Computed properties of Mn2GeMoO7 (Cm)

The starting structure is that of Mn2V2O7 (C2/m), with V replaced by equal parts of Ge and Mo in one ordered arrangement.

We optimised the atoms and lattice with plane-wave PBEsol in VASP, keeping the symmetry. For comparison we relaxed it with the machine-learned potential PET-OMat-S.

Computing times, on virtual CPUs of a shared server
Method | k-points | One run
PBEsol (VASP) | 5×5×6 | 3.3 min on 4 CPUs
PET-OMat-S | n/a | under 1 s on 1 CPU
One run is the wall time to compute the 11-atom cell from scratch, at fixed geometry with those k-points, plus any analysis of its bands, orbitals and charges, which differs between methods.

The formation energy's elemental references include antiferromagnetic fcc Mn. The spins were started parallel, and another order may lie lower.

The crystal is monoclinic, Cm (No. 8), with a = 6.526 Å, b = 8.727 Å, c = 5.077 Å, β = 102.5°. Its sites are O 2a (0.509, 0, 0.525), 4b (0.266, 0.171, 0.799), 4b (0.231, 0.331, 0.203), 2a (0.093, 0, 0.255), 2a (0.936, 0, 0.701); Mn 4b (0.489, 0.310, 0.010); Ge 2a (0.742, 0, 0.394); Mo 2a (0.249, 0, 0.601). Mn has 6 O at 2.02 to 2.30 Å; Ge has 4 O at 1.75 to 1.79 Å; Mo has 5 O at 1.79 to 2.21 Å.

Property | PBEsol | PET-OMat-S
Band gap (eV) | 0.67 | n/a
Formation energy (eV/atom) | −1.739 | n/a
Spin moment per atom (μB) | 0.91 | n/a
Volume per atom (Å³) | 12.83 | 13.75
Bulk modulus (GPa) | n/a | 96
Harmonic-mean hole mass (m_e) | 1.62 | n/a

In PBEsol the valence edge is mainly Mn d and O p; the conduction edge is mainly Mo d. In GPAW, PBEsol gives a band gap of 0.58 eV.

At 0 K, PET-OMat-S finds no imaginary vibration in a supercell of 22 atoms.